Relaxed structures: HgP4

In HgP4, one P atom in 24 (next to 2 P) was replaced by Si, S or Se. All runs used one cell of 30 atoms, in which the atoms and the lattice relaxed.

Si substituting for P (next to 2 P) in HgP4 (P21/c), 1 in 24, relaxed in r2SCAN:
30
Lattice="5.4932 -5.2041 -0.3262 -3.7394 0.0254 -7.3088 5.5108 10.432 -0.3906" pbc="T T T"
P 3.841 3.127 -7.12
P 3.813 8.29 -7.096
P -1.636 3.104 -6.754
P 2.835 -3.681 -5.957
P 2.82 1.573 -5.977
P 2.821 6.712 -5.951
P 5.359 4.113 -5.9
P -0.163 -1.1 -5.548
P -0.117 4.071 -5.527
P 4.348 0.511 -4.834
P 4.347 5.692 -4.766
P -1.155 0.489 -4.42
Hg 6.353 7.842 -4.197
Hg 6.229 2.559 -4.128
P 8.418 4.779 -3.657
P 2.938 -0.417 -3.358
Hg 0.444 2.647 -3.413
P 2.904 4.733 -3.31
P 7.484 1.148 -2.482
P 7.439 6.355 -2.5
P 1.983 1.08 -2.124
P 4.426 3.746 -2.086
P 4.453 8.979 -2.134
Si 4.438 -1.424 -2.017
P 9.001 2.178 -1.308
P 3.446 -3.1 -0.886
P 3.487 2.139 -0.943
Hg 5.652 0.024 -0.437
Hg 5.577 5.195 -0.394
Hg 0.048 0 -0.035

Si substituting for P (next to 2 P) in HgP4 (P21/c), 1 in 24, relaxed in PBEsol (doubtful: it relaxed to a cell whose proportions differ from the given one's by over 8%):
30
Lattice="5.3794 -5.1422 -0.2656 -3.7365 0.0291 -7.272 5.3947 10.3072 -0.3373" pbc="T T T"
P 3.688 3.127 -6.99
P 3.676 8.217 -6.989
P -1.728 3.112 -6.683
P 2.626 1.584 -5.853
P 2.635 6.652 -5.854
P 2.678 -3.637 -5.806
P 5.255 4.087 -5.806
P -0.134 -1.109 -5.503
P -0.146 4.089 -5.534
P 4.179 0.54 -4.722
P 4.2 5.656 -4.69
P -1.121 0.508 -4.393
Hg 5.982 7.682 -3.977
Hg 5.911 2.519 -3.949
P 8.212 4.676 -3.568
Hg 0.45 2.656 -3.486
P 2.764 -0.46 -3.297
P 2.768 4.664 -3.254
P 7.28 6.255 -2.376
P 7.274 1.147 -2.346
P 1.876 1.106 -2.076
P 4.369 8.863 -2.072
Si 4.332 -1.406 -1.988
P 4.312 3.695 -2.043
P 3.413 2.094 -0.858
P 3.458 7.251 -0.908
P 3.428 -3.109 -0.821
Hg 5.646 5.114 -0.457
Hg 5.565 0.027 -0.406
Hg 0.253 -0.02 -0.115

S substituting for P (next to 2 P) in HgP4 (P21/c), 1 in 24, relaxed in r2SCAN:
30
Lattice="5.5068 -5.1796 -0.3087 -3.8109 -0.0203 -7.274 5.6479 10.5175 -0.339" pbc="T T T"
Hg 1.796 10.389 -7.576
Hg 1.547 5.283 -7.44
Hg 1.139 0.381 -7.067
P 3.909 3.197 -7.067
P 3.881 8.286 -7.089
P 3.689 -2.068 -7.009
P 2.827 -3.778 -5.915
P 2.969 1.621 -5.877
P 5.446 4.146 -5.852
P 2.937 6.727 -5.887
P -0.249 -1.218 -5.52
P -0.248 4.099 -5.528
P 4.483 5.742 -4.7
P 4.404 0.532 -4.639
P -1.15 0.442 -4.375
Hg 6.654 2.713 -4.169
Hg 1.248 2.799 -4.015
Hg 1.013 -2.76 -3.943
P 8.593 4.79 -3.561
P 2.869 -0.396 -3.264
P 3.045 4.798 -3.214
P 7.515 1.178 -2.379
P 7.588 6.361 -2.397
P 1.86 1.23 -2.161
P 4.63 8.945 -2.102
S 4.292 -1.325 -1.982
P 4.545 3.765 -2.012
P 9.097 2.209 -1.265
P 3.391 2.213 -0.959
P 3.475 -3.159 -0.93

S substituting for P (next to 2 P) in HgP4 (P21/c), 1 in 24, relaxed in PBEsol (doubtful: it relaxed to a cell whose proportions differ from the given one's by over 8%):
30
Lattice="5.4271 -5.1027 -0.2846 -3.779 -0.0151 -7.2026 5.5616 10.3571 -0.3223" pbc="T T T"
Hg 7.109 5.103 -7.722
Hg 1.349 5.232 -7.286
Hg 1.073 0.349 -7.039
P 3.781 3.193 -7.009
P 3.776 8.21 -7
P 3.586 -1.991 -6.933
P 2.755 -3.707 -5.818
P 2.886 1.57 -5.829
P 5.353 4.086 -5.792
P 2.857 6.628 -5.803
P -0.249 4.041 -5.454
P -0.247 -1.181 -5.443
P 4.437 5.697 -4.616
P 4.343 0.564 -4.535
P -1.121 0.483 -4.283
Hg 6.652 2.682 -4.163
Hg 1.349 2.762 -4.03
Hg 1.077 -2.702 -3.916
P 8.435 4.702 -3.485
P 2.792 -0.412 -3.215
P 3.003 4.699 -3.175
P 7.335 1.127 -2.319
P 7.418 6.254 -2.297
P 1.76 1.202 -2.11
P 4.586 8.78 -2.096
S 4.268 -1.328 -1.967
P 4.537 3.688 -1.993
P 8.941 2.146 -1.224
P 3.441 -3.125 -0.879
P 3.338 2.162 -0.942

Se substituting for P (next to 2 P) in HgP4 (P21/c), 1 in 24, relaxed in PBEsol (doubtful: it relaxed to a cell whose proportions differ from the given one's by over 8%):
30
Lattice="5.4273 -5.1255 -0.2898 -3.7549 0.0058 -7.2199 5.5337 10.3745 -0.3583" pbc="T T T"
Hg 7.069 5.11 -7.754
Hg 1.379 5.269 -7.332
Hg 1.026 0.376 -7.054
P 3.794 3.206 -7.076
P 3.572 -1.999 -6.977
P 3.757 8.215 -7.022
P 2.87 1.598 -5.905
P 2.768 -3.72 -5.841
P 5.352 4.071 -5.815
P 2.843 6.645 -5.8
P -0.256 4.07 -5.517
P -0.244 -1.163 -5.436
P 4.449 5.706 -4.652
P 4.333 0.585 -4.625
P -1.126 0.492 -4.273
Hg 6.594 2.636 -4.163
Hg 1.379 2.816 -4.089
Hg 1.137 -2.671 -3.936
P 8.391 4.705 -3.518
P 2.813 -0.379 -3.278
P 3.022 4.716 -3.201
P 7.343 1.096 -2.333
P 7.372 6.267 -2.338
P 1.754 1.214 -2.175
P 4.564 8.815 -2.14
Se 4.463 -1.322 -2.005
P 4.53 3.689 -2
P 3.302 2.172 -0.966
P 3.518 7.27 -0.975
P 3.407 -3.218 -0.8
